Relaxed structures from a DFT study of Sb on Se's site in WSe2 (P63/mmc)

They can include metastable forms and reference structures, such as a clean host or a free molecule. Learned potentials proposed many of the starting structures, and made any amorphous part.

A periodic cell (SbSe35W18, charge -1), relaxed in HSE06:
54
Lattice="9.9001 0 0 4.95 8.5737 0 0 0 13.1509" pbc="T T T"
Se 1.649 0.954 1.639
Se 4.952 0.951 1.636
Se 8.256 0.954 1.64
Se 3.302 3.809 1.637
Se 6.603 3.808 1.636
Se 9.903 3.805 1.64
Se 4.952 6.667 1.636
Se 8.252 6.666 1.636
Se 11.552 6.667 1.636
W 3.299 1.899 3.279
W 6.597 1.899 3.279
W 9.898 1.899 3.29
W 4.949 4.758 3.278
W 8.248 4.757 3.278
W 11.549 4.758 3.279
W 6.599 7.614 3.277
W 9.898 7.615 3.28
W 13.198 7.614 3.278
Se 1.657 0.947 4.926
Se 4.953 0.95 4.923
Se 8.247 0.947 4.927
Se 3.305 3.809 4.923
Se 6.602 3.809 4.923
Se 9.902 3.813 4.925
Se 4.953 6.666 4.923
Se 8.253 6.666 4.922
Se 11.553 6.667 4.923
Sb 9.905 1.904 7.948
Se 3.302 1.9 8.233
Se 6.596 1.9 8.232
Se 4.948 4.758 8.229
Se 8.245 4.765 8.242
Se 11.55 4.763 8.235
Se 6.601 7.609 8.241
Se 9.898 7.617 8.25
Se 13.196 7.613 8.233
W 1.67 0.944 9.875
W 8.246 0.949 9.873
W 4.956 0.957 9.885
W 3.31 3.813 9.873
W 6.594 3.813 9.874
W 9.904 3.831 9.876
W 4.951 6.659 9.874
W 8.251 6.668 9.889
W 11.558 6.669 9.886
Se 3.302 1.907 11.518
Se 6.6 1.908 11.519
Se 9.903 1.903 11.48
Se 4.946 4.756 11.519
Se 8.238 4.755 11.519
Se 11.559 4.758 11.518
Se 6.589 7.609 11.519
Se 9.902 7.618 11.523
Se 13.207 7.614 11.52

A periodic cell (SbSe35W18, charge +1, atomic moments summing to 1.8 μB), relaxed in HSE06:
54
Lattice="9.9001 0 0 4.95 8.5737 0 0 0 13.1509" pbc="T T T"
Se 4.951 0.949 1.661
Se 1.654 0.951 1.66
Se 8.255 0.951 1.661
Se 3.304 3.808 1.66
Se 6.606 3.807 1.659
Se 9.904 3.805 1.66
Se 4.953 6.665 1.659
Se 8.254 6.665 1.659
Se 11.553 6.666 1.66
W 3.298 1.901 3.301
W 6.595 1.899 3.299
W 9.899 1.898 3.304
W 4.95 4.757 3.298
W 8.247 4.757 3.3
W 11.55 4.756 3.3
W 6.598 7.612 3.298
W 9.898 7.614 3.302
W 13.197 7.613 3.299
Se 1.654 0.949 4.936
Se 4.953 0.952 4.939
Se 8.249 0.951 4.936
Se 3.306 3.813 4.938
Se 6.602 3.811 4.938
Se 9.903 3.811 4.935
Se 4.953 6.667 4.938
Se 8.252 6.668 4.939
Se 11.553 6.668 4.938
Sb 9.89 1.896 7.881
Se 3.301 1.908 8.219
Se 6.589 1.888 8.202
Se 8.262 4.749 8.232
Se 4.95 4.76 8.23
Se 11.557 4.758 8.213
Se 6.595 7.631 8.232
Se 9.891 7.608 8.232
Se 13.185 7.611 8.203
W 8.251 0.95 9.841
W 6.611 3.786 9.849
W 1.662 0.993 9.875
W 4.956 0.955 9.862
W 3.286 3.81 9.861
W 9.946 3.794 9.872
W 4.933 6.687 9.851
W 8.246 6.666 9.869
W 11.561 6.666 9.864
Se 3.311 1.906 11.512
Se 6.599 1.898 11.501
Se 9.891 1.895 11.491
Se 8.255 4.746 11.493
Se 4.957 4.764 11.479
Se 11.556 4.766 11.516
Se 6.589 7.631 11.498
Se 9.894 7.613 11.497
Se 13.197 7.621 11.502

A periodic cell (SbSe35W18, charge +1), relaxed in DD-RSH-CAM:
54
Lattice="9.9001 0 0 4.95 8.5737 0 0 0 13.1509" pbc="T T T"
Se 1.649 0.953 1.694
Se 4.949 0.955 1.697
Se 8.247 0.953 1.696
Se 3.298 3.811 1.698
Se 6.597 3.809 1.696
Se 9.899 3.813 1.691
Se 4.947 6.668 1.697
Se 8.248 6.669 1.696
Se 11.548 6.669 1.698
W 3.291 1.901 3.337
W 6.591 1.902 3.339
W 9.892 1.904 3.331
W 4.942 4.76 3.336
W 8.243 4.759 3.334
W 11.539 4.761 3.337
W 6.59 7.619 3.335
W 9.89 7.62 3.336
W 13.191 7.619 3.338
Se 1.641 0.96 4.964
Se 4.946 0.958 4.967
Se 8.256 0.963 4.966
Se 3.298 3.816 4.964
Se 6.598 3.816 4.965
Se 9.895 3.81 4.963
Se 4.947 6.674 4.965
Se 8.246 6.674 4.964
Se 11.546 6.675 4.966
Sb 9.908 1.903 7.953
Se 3.313 1.9 8.195
Se 6.589 1.895 8.193
Se 4.952 4.755 8.204
Se 8.242 4.766 8.208
Se 11.561 4.764 8.2
Se 6.606 7.6 8.205
Se 9.903 7.616 8.218
Se 13.194 7.604 8.193
W 1.684 0.939 9.816
W 8.253 0.949 9.807
W 4.958 0.965 9.837
W 3.314 3.808 9.824
W 6.603 3.799 9.823
W 9.91 3.848 9.82
W 4.949 6.671 9.821
W 8.262 6.671 9.839
W 11.566 6.667 9.837
Se 9.908 1.906 11.412
Se 3.303 1.908 11.471
Se 6.609 1.907 11.466
Se 4.951 4.76 11.455
Se 8.242 4.759 11.467
Se 11.563 4.759 11.469
Se 6.596 7.612 11.464
Se 9.905 7.62 11.471
Se 13.212 7.62 11.466

A periodic cell (SbSe35W18, atomic moments summing to 1 μB), relaxed in DD-RSH-CAM:
54
Lattice="9.9001 0 0 4.95 8.5737 0 0 0 13.1509" pbc="T T T"
Se 4.953 0.95 1.649
Se 3.304 3.808 1.649
Se 6.602 3.806 1.648
Se 9.904 3.806 1.648
Se 4.953 6.665 1.648
Se 8.253 6.666 1.648
Se 11.553 6.666 1.649
Se 1.651 0.951 1.65
Se 8.255 0.951 1.651
W 3.299 1.899 3.287
W 6.597 1.899 3.288
W 9.898 1.899 3.292
W 4.949 4.757 3.287
W 8.248 4.756 3.285
W 11.548 4.757 3.286
W 6.598 7.613 3.286
W 9.897 7.615 3.287
W 13.198 7.613 3.287
Se 1.654 0.95 4.925
Se 4.952 0.951 4.925
Se 8.252 0.951 4.926
Se 3.304 3.81 4.924
Se 6.602 3.81 4.924
Se 9.902 3.812 4.924
Se 4.953 6.666 4.924
Se 8.252 6.667 4.923
Se 11.552 6.668 4.924
Sb 9.902 1.903 7.979
Se 3.304 1.901 8.231
Se 6.59 1.897 8.228
Se 4.947 4.756 8.238
Se 8.242 4.764 8.243
Se 11.553 4.762 8.236
Se 6.601 7.607 8.241
Se 13.192 7.61 8.229
Se 9.898 7.617 8.251
W 1.675 0.943 9.865
W 8.248 0.95 9.857
W 4.954 0.961 9.878
W 3.308 3.808 9.867
W 6.597 3.8 9.866
W 9.906 3.84 9.868
W 4.945 6.668 9.865
W 8.255 6.67 9.88
W 11.56 6.667 9.878
Se 3.301 1.907 11.51
Se 6.603 1.906 11.507
Se 9.903 1.904 11.461
Se 4.948 4.758 11.496
Se 8.238 4.758 11.507
Se 11.559 4.759 11.51
Se 6.591 7.61 11.505
Se 9.901 7.619 11.509
Se 13.207 7.617 11.506

A periodic cell (SbSe35W18, charge -1), relaxed in DD-RSH-CAM:
54
Lattice="9.9001 0 0 4.95 8.5737 0 0 0 13.1509" pbc="T T T"
Se 1.649 0.953 1.643
Se 4.952 0.951 1.64
Se 8.256 0.953 1.643
Se 3.303 3.809 1.64
Se 6.603 3.808 1.64
Se 9.903 3.805 1.642
Se 4.952 6.667 1.64
Se 8.252 6.667 1.639
Se 11.552 6.667 1.639
W 3.299 1.899 3.278
W 6.597 1.899 3.278
W 9.898 1.899 3.289
W 4.949 4.757 3.277
W 8.248 4.757 3.278
W 11.549 4.757 3.278
W 6.598 7.614 3.278
W 9.898 7.614 3.279
W 13.198 7.613 3.277
Se 1.657 0.947 4.921
Se 4.953 0.95 4.918
Se 8.247 0.947 4.921
Se 3.305 3.809 4.918
Se 6.602 3.809 4.918
Se 9.903 3.813 4.92
Se 4.953 6.665 4.918
Se 8.253 6.666 4.917
Se 11.553 6.666 4.918
Sb 9.902 1.905 7.984
Se 3.303 1.899 8.237
Se 6.595 1.901 8.236
Se 4.948 4.758 8.234
Se 8.244 4.767 8.245
Se 11.55 4.765 8.239
Se 6.603 7.608 8.244
Se 13.196 7.613 8.237
Se 9.898 7.617 8.254
W 1.672 0.942 9.874
W 8.243 0.947 9.873
W 4.956 0.957 9.885
W 3.309 3.813 9.872
W 6.595 3.812 9.873
W 9.904 3.834 9.875
W 4.952 6.66 9.874
W 8.252 6.669 9.889
W 11.559 6.67 9.886
Se 3.303 1.908 11.514
Se 6.599 1.909 11.515
Se 9.902 1.903 11.474
Se 4.947 4.756 11.512
Se 8.237 4.755 11.515
Se 11.559 4.758 11.515
Se 6.59 7.609 11.515
Se 9.902 7.619 11.518
Se 13.207 7.613 11.516

A periodic cell (SbSe35W18, charge +1, atomic moments summing to 1.9 μB), relaxed in DD-RSH-CAM:
54
Lattice="9.9001 0 0 4.95 8.5737 0 0 0 13.1509" pbc="T T T"
Se 4.952 0.949 1.661
Se 1.653 0.951 1.66
Se 8.255 0.951 1.661
Se 3.304 3.808 1.661
Se 6.606 3.807 1.659
Se 9.904 3.806 1.66
Se 4.954 6.666 1.659
Se 8.254 6.665 1.659
Se 11.553 6.666 1.66
W 3.298 1.899 3.297
W 6.596 1.899 3.296
W 9.898 1.898 3.3
W 4.949 4.757 3.295
W 8.247 4.756 3.296
W 11.548 4.756 3.296
W 6.598 7.613 3.295
W 9.897 7.614 3.297
W 13.197 7.613 3.296
Se 1.653 0.95 4.929
Se 4.953 0.952 4.931
Se 8.251 0.951 4.929
Se 3.305 3.812 4.93
Se 6.603 3.811 4.93
Se 9.902 3.811 4.928
Se 4.954 6.667 4.93
Se 8.252 6.668 4.931
Se 11.553 6.668 4.93
Sb 9.889 1.895 7.922
Se 3.303 1.908 8.225
Se 6.585 1.89 8.208
Se 8.26 4.75 8.237
Se 4.949 4.758 8.235
Se 11.557 4.758 8.222
Se 6.596 7.629 8.236
Se 9.891 7.609 8.237
Se 13.185 7.61 8.21
W 8.249 0.954 9.841
W 1.667 0.989 9.875
W 4.956 0.955 9.866
W 3.289 3.809 9.864
W 6.61 3.788 9.853
W 9.941 3.798 9.875
W 4.935 6.683 9.854
W 8.245 6.667 9.872
W 11.561 6.667 9.867
Se 3.311 1.906 11.512
Se 6.599 1.9 11.5
Se 9.892 1.896 11.484
Se 8.254 4.747 11.495
Se 4.957 4.764 11.481
Se 11.556 4.766 11.514
Se 6.589 7.63 11.498
Se 9.895 7.613 11.497
Se 13.2 7.622 11.499
